Relaxed structures: Sc6Zn7

In Sc6Zn7, a fraction x of the Sc atoms was replaced by Ti. Every composition used one cell of 13 atoms with 6 of these sites, and the atoms and the lattice relaxed.

Sc6Zn7 (R-3m), relaxed in PBEsol:
{"group": "R-3m", "cell": {"a": 5.258, "c": 28.688}, "sites": [["Sc", "6c", 0, 0, 0.1673], ["Sc", "6c", 0, 0, 0.3448], ["Sc", "6c", 0, 0, 0.4491], ["Zn", "3a", 0, 0, 0], ["Zn", "18h", 0.0015, 0.5008, 0.4078]]}

Sc4Ti2Zn7 (R3m), spin-polarized, relaxed in r2SCAN (doubtful):
{"group": "R3m", "cell": {"a": 5.2, "c": 28.71}, "sites": [["Sc", "3a", 0, 0, 0.3462], ["Sc", "3a", 0, 0, 0.4521], ["Sc", "3a", 0, 0, 0.5512], ["Sc", "3a", 0, 0, 0.8336], ["Ti", "3a", 0, 0, 0.1657], ["Ti", "3a", 0, 0, 0.653], ["Zn", "3a", 0, 0, 0.9994], ["Zn", "9b", 0.0021, 0.5011, 0.4073], ["Zn", "9b", 0.1686, 0.3372, 0.9256]]}

Sc3Ti3Zn7 (R3m), spin-polarized, relaxed in r2SCAN (doubtful):
{"group": "R3m", "cell": {"a": 5.159, "c": 28.276}, "sites": [["Sc", "3a", 0, 0, 0.3503], ["Sc", "3a", 0, 0, 0.5472], ["Sc", "3a", 0, 0, 0.832], ["Ti", "3a", 0, 0, 0.163], ["Ti", "3a", 0, 0, 0.4533], ["Ti", "3a", 0, 0, 0.6522], ["Zn", "3a", 0, 0, 0.9999], ["Zn", "9b", 0.002, 0.501, 0.4085], ["Zn", "9b", 0.169, 0.3381, 0.9255]]}

ScTi5Zn7 (R3m), spin-polarized, relaxed in r2SCAN (doubtful):
{"group": "R3m", "cell": {"a": 5.034, "c": 27.821}, "sites": [["Sc", "3a", 0, 0, 0.166], ["Ti", "3a", 0, 0, 0.3505], ["Ti", "3a", 0, 0, 0.4538], ["Ti", "3a", 0, 0, 0.5462], ["Ti", "3a", 0, 0, 0.649], ["Ti", "3a", 0, 0, 0.8341], ["Zn", "3a", 0, 0, 0.0004], ["Zn", "9b", 0.0063, 0.5031, 0.408], ["Zn", "9b", 0.168, 0.336, 0.9253]]}

Ti6Zn7 (R-3m), spin-polarized, relaxed in r2SCAN (doubtful):
{"group": "R-3m", "cell": {"a": 4.991, "c": 27.439}, "sites": [["Ti", "6c", 0, 0, 0.1659], ["Ti", "6c", 0, 0, 0.3504], ["Ti", "6c", 0, 0, 0.4549], ["Zn", "3a", 0, 0, 0], ["Zn", "18h", 0.004, 0.502, 0.4094]]}
